Relaxed structures: HfNb2TiSi4

One point defect at a time was put into HfNb2TiSi4: Si vacancy (next to 3 Hf and 3 Ti); Hf vacancy; Nb vacancy (site 1 of 2). The perfect cell has 32 atoms. Its lattice was held, and the atoms relaxed.

A neutral Si vacancy (next to 3 Hf and 3 Ti) in HfNb2TiSi4 (R3m), 32-atom cell, relaxed in r2SCAN (VASP):
{"group": "R3m", "cell": {"a": 7.321, "c": 35.872}, "sites": [["Hf", "3a", 0, 0, 0.999], ["Hf", "9b", 0.0001, 0.5, 0.9999], ["Nb", "3a", 0, 0, 0.5017], ["Nb", "3a", 0, 0, 0.7516], ["Nb", "9b", 0.1675, 0.335, 0.0852], ["Nb", "9b", 0.1683, 0.3366, 0.8332], ["Si", "3a", 0, 0, 0.1257], ["Si", "3a", 0, 0, 0.3765], ["Si", "3a", 0, 0, 0.8746], ["Si", "9b", 0, 0.5, 0.876], ["Si", "9b", 0.0007, 0.5003, 0.1264], ["Si", "9b", 0.1668, 0.3337, 0.955], ["Si", "9b", 0.1669, 0.3338, 0.7106], ["Ti", "3a", 0, 0, 0.249], ["Ti", "9b", 0.1717, 0.3434, 0.5807]]}

A neutral Si vacancy (next to 3 Hf and 3 Ti) in HfNb2TiSi4 (R3m), 32-atom cell, relaxed in PBEsol (VASP):
{"group": "R3m", "cell": {"a": 7.264, "c": 35.487}, "sites": [["Hf", "3a", 0, 0, 0.5011], ["Hf", "9b", 0.0032, 0.5016, 0.5006], ["Nb", "3a", 0, 0, 0.7483], ["Nb", "3a", 0, 0, 0.9981], ["Nb", "9b", 0.0007, 0.5003, 0.9994], ["Nb", "9b", 0.0048, 0.5024, 0.7485], ["Si", "3a", 0, 0, 0.1244], ["Si", "3a", 0, 0, 0.3743], ["Si", "3a", 0, 0, 0.6244], ["Si", "9b", 0.0003, 0.5001, 0.8788], ["Si", "9b", 0.0011, 0.5005, 0.1226], ["Si", "9b", 0.167, 0.3339, 0.9572], ["Si", "9b", 0.167, 0.334, 0.7068], ["Ti", "3a", 0, 0, 0.2512], ["Ti", "9b", 0.0058, 0.5029, 0.2524]]}

A neutral Hf vacancy in HfNb2TiSi4 (R3m), 32-atom cell, relaxed in r2SCAN (VASP):
{"group": "R3m", "cell": {"a": 7.321, "c": 35.872}, "sites": [["Hf", "9b", 0.1669, 0.3337, 0.3331], ["Nb", "3a", 0, 0, 0.499], ["Nb", "3a", 0, 0, 0.7518], ["Nb", "9b", 0.0005, 0.5003, 0.4992], ["Nb", "9b", 0.1677, 0.3353, 0.0864], ["Si", "3a", 0, 0, 0.1261], ["Si", "3a", 0, 0, 0.3775], ["Si", "3a", 0, 0, 0.6214], ["Si", "3a", 0, 0, 0.875], ["Si", "9b", 0.0024, 0.5012, 0.8752], ["Si", "9b", 0.0171, 0.5086, 0.6232], ["Si", "9b", 0.1687, 0.3373, 0.4591], ["Si", "9b", 0.1775, 0.3549, 0.7091], ["Ti", "3a", 0, 0, 0.2495], ["Ti", "9b", 0.0001, 0.5, 0.2481]]}

A neutral Hf vacancy in HfNb2TiSi4 (R3m), 32-atom cell, relaxed in PBEsol (VASP):
{"group": "R3m", "cell": {"a": 7.264, "c": 35.487}, "sites": [["Hf", "9b", 0.1667, 0.3334, 0.3339], ["Nb", "3a", 0, 0, 0.2501], ["Nb", "3a", 0, 0, 0.5005], ["Nb", "9b", 0.002, 0.501, 0.2473], ["Nb", "9b", 0.1676, 0.3352, 0.8334], ["Si", "3a", 0, 0, 0.1243], ["Si", "3a", 0, 0, 0.3789], ["Si", "3a", 0, 0, 0.6226], ["Si", "3a", 0, 0, 0.8736], ["Si", "9b", 0.0062, 0.5031, 0.8745], ["Si", "9b", 0.03, 0.515, 0.6254], ["Si", "9b", 0.1693, 0.3386, 0.4575], ["Si", "9b", 0.1811, 0.3623, 0.7093], ["Ti", "3a", 0, 0, 0.7489], ["Ti", "9b", 0.1675, 0.335, 0.0855]]}

A neutral Nb vacancy (site 1 of 2) in HfNb2TiSi4 (R3m), 32-atom cell, relaxed in r2SCAN (VASP):
{"group": "R3m", "cell": {"a": 7.321, "c": 35.872}, "sites": [["Hf", "3a", 0, 0, 0.0008], ["Hf", "9b", 0.0003, 0.5001, 0.9995], ["Nb", "3a", 0, 0, 0.7548], ["Nb", "9b", 0.0034, 0.5017, 0.7525], ["Nb", "9b", 0.1672, 0.3343, 0.833], ["Si", "3a", 0, 0, 0.1263], ["Si", "3a", 0, 0, 0.378], ["Si", "3a", 0, 0, 0.621], ["Si", "3a", 0, 0, 0.8748], ["Si", "9b", 0.0006, 0.5003, 0.621], ["Si", "9b", 0.0078, 0.5039, 0.3784], ["Si", "9b", 0.0262, 0.5131, 0.129], ["Si", "9b", 0.1737, 0.3474, 0.2052], ["Ti", "3a", 0, 0, 0.2468], ["Ti", "9b", 0.0001, 0.5001, 0.2472]]}

A neutral Nb vacancy (site 1 of 2) in HfNb2TiSi4 (R3m), 32-atom cell, relaxed in PBEsol (VASP):
{"group": "R3m", "cell": {"a": 7.264, "c": 35.487}, "sites": [["Hf", "3a", 0, 0, 0.4991], ["Hf", "9b", 0.1669, 0.3339, 0.834], ["Nb", "3a", 0, 0, 0.7432], ["Nb", "9b", 0.0008, 0.5004, 0.0002], ["Nb", "9b", 0.1683, 0.3366, 0.0808], ["Si", "3a", 0, 0, 0.122], ["Si", "3a", 0, 0, 0.3736], ["Si", "3a", 0, 0, 0.625], ["Si", "3a", 0, 0, 0.8794], ["Si", "9b", 0.0016, 0.5008, 0.8797], ["Si", "9b", 0.0249, 0.5124, 0.6294], ["Si", "9b", 0.1724, 0.3447, 0.4544], ["Si", "9b", 0.1851, 0.3702, 0.7028], ["Ti", "3a", 0, 0, 0.2552], ["Ti", "9b", 0.0001, 0.5001, 0.2529]]}
